Relaxed structures: NiCu2

The outermost plane of Cu on both faces of a (010) film of NiCu2 was replaced by Al, Fe or Ag. The film has 18 atoms in its cell. They relaxed, at the in-plane lattice that an earlier step gave it.

A (010) film of NiCu2, about 11 Å thick, relaxed in PBEsol:
18
Lattice="7.4773 0 0 0 2.49 0 0 0 21.8066" pbc="T T F"
Cu 1.261 1.245 6.524
Cu 6.217 1.245 6.524
Ni 3.739 1.245 6.559
Ni 0 0 8.222
Cu 2.502 0 8.263
Cu 4.975 0 8.263
Cu 1.236 1.245 10.017
Ni 3.739 1.245 10.038
Cu 6.242 1.245 10.017
Ni 0 0 11.769
Cu 2.503 0 11.789
Cu 4.974 0 11.789
Cu 1.236 1.245 13.543
Cu 6.241 1.245 13.543
Ni 3.739 1.245 13.585
Ni 0 0 15.248
Cu 2.478 0 15.283
Cu 4.999 0 15.283

A (010) film of NiCu2, about 11 Å thick, with Al for the outermost Cu, relaxed in PBEsol:
18
Lattice="7.4773 0 0 0 2.49 0 0 0 21.7593" pbc="T T F"
Al 1.376 1.245 6.419
Al 6.102 1.245 6.419
Ni 3.739 1.245 6.5
Ni 0 0 8.064
Cu 2.528 0 8.286
Cu 4.949 0 8.286
Cu 1.228 1.245 9.968
Cu 6.25 1.245 9.968
Ni 3.739 1.245 10.06
Ni 0 0 11.699
Cu 2.511 0 11.791
Cu 4.966 0 11.791
Cu 1.211 1.245 13.473
Cu 6.267 1.245 13.473
Ni 3.739 1.245 13.695
Ni 0 0 15.26
Al 2.363 0 15.34
Al 5.114 0 15.34

A (010) film of NiCu2, about 11 Å thick, with Fe for the outermost Cu, spin-polarized, relaxed in PBEsol:
18
Lattice="7.4773 0 0 0 2.49 0 0 0 21.7593" pbc="T T F"
Fe 1.247 1.245 6.465
Ni 3.739 1.245 6.515
Fe 6.23 1.245 6.465
Ni 0 0 8.146
Cu 2.507 0 8.25
Cu 4.97 0 8.25
Cu 1.235 1.245 9.991
Ni 3.739 1.245 10.027
Cu 6.242 1.245 9.991
Ni 0 0 11.733
Cu 2.503 0 11.768
Cu 4.974 0 11.768
Cu 1.231 1.245 13.51
Cu 6.246 1.245 13.51
Ni 3.739 1.245 13.613
Ni 0 0 15.244
Fe 2.492 0 15.295
Fe 4.985 0 15.295

A (010) film of NiCu2, about 11 Å thick, with Ag for the outermost Cu, spin-polarized, relaxed in PBEsol:
18
Lattice="7.4773 0 0 0 2.49 0 0 0 21.7593" pbc="T T F"
Ag 1.316 1.245 6.157
Ag 6.161 1.245 6.157
Ni 3.739 1.245 6.593
Ni 0 0 8.179
Cu 2.482 0 8.257
Cu 4.995 0 8.257
Cu 1.226 1.245 9.994
Ni 3.739 1.245 10.005
Cu 6.251 1.245 9.994
Ni 0 0 11.755
Cu 2.512 0 11.765
Cu 4.965 0 11.765
Cu 1.257 1.245 13.503
Cu 6.221 1.245 13.503
Ni 3.739 1.245 13.58
Ni 0 0 15.167
Ag 2.423 0 15.603
Ag 5.055 0 15.603
